Orthorhombic Sr2AlAu from first principles

This crystal was built from Sr2MgAu (Amm2) by replacing Mg by Al.

Method
We optimised the atoms and lattice with plane-wave r2SCAN in our DFT code, keeping the symmetry. For comparison we relaxed it with PBEsol (our DFT code).

Computing times, on virtual CPUs of a shared AMD EPYC server
Method | k-points | One run
r2SCAN (our DFT code) | 8×8×8 | 75 s on 1 CPU
PBEsol (our DFT code) | 8×8×8 | 50 s on 1 CPU
MS-B86bl (VASP) | 8×8×8 | not given
r2SCAN+SOC (our DFT code) | 8×8×8 | 2.4 min on 1 CPU
HSE06 (our DFT code) | 7×7×7 | 74 s on 4 CPUs
HSEsol (our DFT code) | 7×7×7 | 68 s on 4 CPUs
One run is the wall time to compute the 4-atom cell from scratch, at fixed geometry with those k-points, plus any analysis of its bands, orbitals and charges, which differs between methods.

The plasma energy is the unscreened one, from the bands' slopes on the Fermi surface, which was sampled on a fine grid of its own, and not on the k-mesh. It is not the plasmon's energy, which is shifted by transitions between bands. Among metals that have been measured, Drude fits to optical data mostly come within 10% of such values for simple and noble metals. They are up to about 40% lower for transition metals and their compounds, and lower still for strongly correlated ones. The mean over directions is a root mean square. Spin-orbit coupling can matter with Au: in tests on metals with 5d elements, it lowered the plasma energy by 5% typically and 17% at most. The resistivity is only the part that phonons cause in a perfect, ordered crystal, by the Boltzmann equation with harmonic phonons and no thermal expansion. In tests, half of 74 compounds measured 1.1 to 2 times r2SCAN's value, or 1.2 to 2.1 times PBEsol's, in part from their defects. A quarter measured more, carbides often several times as much, and a few about a third less than was computed. Spin-orbit coupling is left out, and can matter with Au: in tests with Ta, W, Re, Ir and Pt, leaving it out put the resistivity 4 to 36% low. The mean over directions is the inverse of the mean conductivity, and is near a polycrystal's value.

Structure
The crystal is orthorhombic (Amm2). Its primitive cell in POSCAR format:
Sr2AlAu
1.0
4.5793 0 0
0 2.4954 5.5572
0 -2.4954 5.5572
Al Sr Au
1 2 1
Direct
0 0.3103 0.3103
0 0.0015 0.0015
0.5 0.7088 0.7088
0.5 0.4088 0.4088

Stability
At 0 K, r2SCAN finds no imaginary vibration in a supercell of 108 atoms.

Properties
Formation energy (eV/atom): r2SCAN gives −0.515, PBEsol gives −0.452
Volume per atom (Å³): r2SCAN gives 31.75, PBEsol gives 30.55
Resistivity from phonons at 300 K (mean over directions), in μΩ cm: r2SCAN gives 35.4, PBEsol gives 35.8
Drude plasma energy (mean over directions), in eV: r2SCAN gives 3.80, PBEsol gives 3.84

It has no band gap in r2SCAN. It has none in HSE06 or HSEsol either.